Relaxed structures: GaAlO3

Biaxial strain was applied to GaAlO3 in the (0001) plane. Positive strain is tensile. Indices refer to the conventional cell of the ordered crystal (R3m). The atoms and the rest of the lattice relaxed, so that the only stress is the imposed one.

GaAlO3 (R3m), +0.5% biaxial strain in the (0001) plane, relaxed in rev-vdW-DF2 (VASP):
{"group": "R3m", "cell": {"a": 3.044, "c": 19.233}, "sites": [["Al", "3a", 0, 0, 0.8112], ["Ga", "3a", 0, 0, 0.3222], ["O", "3a", 0, 0, 0.1828], ["O", "3a", 0, 0, 0.4186], ["O", "3a", 0, 0, 0.9621]]}

GaAlO3 (R3m), +1% biaxial strain in the (0001) plane, relaxed in rev-vdW-DF2 (VASP) (doubtful):
{"group": "R3m", "cell": {"a": 3.059, "c": 18.83}, "sites": [["Al", "3a", 0, 0, 0.8114], ["Ga", "3a", 0, 0, 0.3196], ["O", "3a", 0, 0, 0.1848], ["O", "3a", 0, 0, 0.4189], ["O", "3a", 0, 0, 0.9623]]}

GaAlO3 (R3m), +1.5% biaxial strain in the (0001) plane, relaxed in rev-vdW-DF2 (VASP) (doubtful):
{"group": "R3m", "cell": {"a": 3.074, "c": 18.322}, "sites": [["Al", "3a", 0, 0, 0.8109], ["Ga", "3a", 0, 0, 0.3154], ["O", "3a", 0, 0, 0.1876], ["O", "3a", 0, 0, 0.4194], ["O", "3a", 0, 0, 0.9637]]}

GaAlO3 (R3m), +1.5% biaxial strain in the (0001) plane, other dimensions held, relaxed in rev-vdW-DF2 (VASP):
{"group": "R3m", "cell": {"a": 3.074, "c": 19.524}, "sites": [["Al", "3a", 0, 0, 0.8107], ["Ga", "3a", 0, 0, 0.3234], ["O", "3a", 0, 0, 0.1811], ["O", "3a", 0, 0, 0.4184], ["O", "3a", 0, 0, 0.9634]]}
